Au2LiPO4 (I-4)

Au2LiPO4 was modelled from Ag2CuPO4 (P1) by replacing Cu by Li, then replacing Ag by Au.

r2SCAN: meta-GGA DFT (VASP), gave the structure
PBEsol: plane-wave DFT (VASP), relaxed for itself
RPA@r2SCAN: random-phase approximation (VASP), at the r2SCAN geometry
MACE-MPA-0: machine-learned potential, relaxed for itself

Computing times, on virtual CPUs of a shared Intel Xeon server
Method | k-points | One run
r2SCAN (VASP) | 8×8×8 | 4.4 min on 1 CPU
PBEsol (VASP) | 8×8×8 | 89 s on 1 CPU
r2SCAN+D4 (VASP) | 8×8×8 | 2.7 min on 2 CPUs
HSE06 (VASP) | 8×8×8 | 19 min on 16 CPUs
RPA@r2SCAN (VASP) | n/a | 65 min on 16 CPUs
MACE-MPA-0 | n/a | under 1 s on 1 CPU
One run is the wall time to compute the 8-atom cell from scratch, at fixed geometry with those k-points, plus any analysis of its bands, orbitals and charges, which differs between methods. HSE06 (VASP) takes its exact exchange from every second k-point along each axis. The RPA's time for a cell covers about twenty starts of its program, on the primitive cell and several k-meshes, which count as one run.

A machine-learned potential finds that this structure, once disturbed, distorts and gains at least 105 meV per atom. The formation energy's elemental references include orthorhombic P. The RPA's numerical error is about 5 meV per atom in a crystal with a clear gap and 15 in one without, or at times three times that, so it doesn't resolve smaller differences. The density of states is a broadened average over interpolated bands, and can be 20% or more from the value at the Fermi level itself.

{"space_group": "I-4 (No. 82)", "abc_angstrom": [4.901, 4.901, 8.27], "angles": [90, 90, 90], "sites": [["O", "8g", 0.1317, 0.2803, 0.1413], ["P", "2c", 0, 0.5, 0.25], ["Li", "2a", 0, 0, 0], ["Au", "2b", 0, 0, 0.5], ["Au", "2d", 0.5, 0, 0.25]]}

At 0 K, PBEsol finds it unstable, with imaginary vibration at the zone centre (down to 108i cm⁻¹).

Formation energy (eV/atom): r2SCAN gives −1.348, PBEsol gives −1.209, RPA@r2SCAN gives −1.275, MACE-MPA-0 gives −1.307
Volume per atom (Å³): r2SCAN gives 12.41, PBEsol gives 12.27, MACE-MPA-0 gives 13.01
Density of states within 0.4 eV of E_F (states/eV per atom): r2SCAN gives 0.39, PBEsol gives 0.43

It has no band gap in r2SCAN, and the states at the Fermi level are mainly Au d and O p.